Relaxed structures: Ca2TaSnO6

In Ca2TaSnO6, every Ca atom was replaced by Ba or Pb. Each began in the structure of Ca2TaSnO6, and the atoms and the lattice relaxed within its symmetry.

Ca2TaSnO6 (P4/mmm), unstable to distortion according to a learned potential, relaxed in r2SCAN (VASP):
{"group": "P4/mmm", "cell": {"a": 5.696, "c": 4.015}, "sites": [["Ca", "2e", 0, 0.5, 0.5], ["O", "1b", 0, 0, 0.5], ["O", "1d", 0.5, 0.5, 0.5], ["O", "4j", 0.2511, 0.2511, 0], ["Sn", "1a", 0, 0, 0], ["Ta", "1c", 0.5, 0.5, 0]]}

Ca2TaSnO6 (P4/mmm), unstable to distortion according to a learned potential, relaxed in PBEsol (GPAW):
{"group": "P4/mmm", "cell": {"a": 5.707, "c": 4.012}, "sites": [["Ca", "2e", 0, 0.5, 0.5], ["O", "1b", 0, 0, 0.5], ["O", "1d", 0.5, 0.5, 0.5], ["O", "4j", 0.253, 0.253, 0], ["Sn", "1a", 0, 0, 0], ["Ta", "1c", 0.5, 0.5, 0]]}

Ba2TaSnO6 (P4/mmm), unstable to distortion according to a learned potential, relaxed in r2SCAN (VASP):
{"group": "P4/mmm", "cell": {"a": 6.029, "c": 4.145}, "sites": [["Ba", "2e", 0, 0.5, 0.5], ["O", "1b", 0, 0, 0.5], ["O", "1d", 0.5, 0.5, 0.5], ["O", "4j", 0.2686, 0.2686, 0], ["Sn", "1a", 0, 0, 0], ["Ta", "1c", 0.5, 0.5, 0]]}

Ba2TaSnO6 (P4/mmm), unstable to distortion according to a learned potential, relaxed in PBEsol (GPAW):
{"group": "P4/mmm", "cell": {"a": 6.003, "c": 4.131}, "sites": [["Ba", "2e", 0, 0.5, 0.5], ["O", "1b", 0, 0, 0.5], ["O", "1d", 0.5, 0.5, 0.5], ["O", "4j", 0.2678, 0.2678, 0], ["Sn", "1a", 0, 0, 0], ["Ta", "1c", 0.5, 0.5, 0]]}

Pb2TaSnO6 (P4/mmm), unstable to distortion according to a learned potential, relaxed in r2SCAN (VASP):
{"group": "P4/mmm", "cell": {"a": 5.814, "c": 4.084}, "sites": [["O", "1b", 0, 0, 0.5], ["O", "1d", 0.5, 0.5, 0.5], ["O", "4j", 0.2583, 0.2583, 0], ["Pb", "2e", 0, 0.5, 0.5], ["Sn", "1a", 0, 0, 0], ["Ta", "1c", 0.5, 0.5, 0]]}

Pb2TaSnO6 (P4/mmm), unstable to distortion according to a learned potential, relaxed in PBEsol (GPAW):
{"group": "P4/mmm", "cell": {"a": 5.787, "c": 4.068}, "sites": [["O", "1b", 0, 0, 0.5], ["O", "1d", 0.5, 0.5, 0.5], ["O", "4j", 0.2576, 0.2576, 0], ["Pb", "2e", 0, 0.5, 0.5], ["Sn", "1a", 0, 0, 0], ["Ta", "1c", 0.5, 0.5, 0]]}

Pb2TaSnO6 (P4/mmm), held on the lattice of Ca2TaSnO6, relaxed in r2SCAN (VASP):
{"group": "P4/mmm", "cell": {"a": 5.696, "c": 4.015}, "sites": [["O", "1b", 0, 0, 0.5], ["O", "1d", 0.5, 0.5, 0.5], ["O", "4j", 0.2543, 0.2543, 0], ["Pb", "2e", 0, 0.5, 0.5], ["Sn", "1a", 0, 0, 0], ["Ta", "1c", 0.5, 0.5, 0]]}

Pb2TaSnO6 (P4/mmm), held on the lattice of Ca2TaSnO6, relaxed in PBEsol (GPAW):
{"group": "P4/mmm", "cell": {"a": 5.706, "c": 4.011}, "sites": [["O", "1b", 0, 0, 0.5], ["O", "1d", 0.5, 0.5, 0.5], ["O", "4j", 0.255, 0.255, 0], ["Pb", "2e", 0, 0.5, 0.5], ["Sn", "1a", 0, 0, 0], ["Ta", "1c", 0.5, 0.5, 0]]}
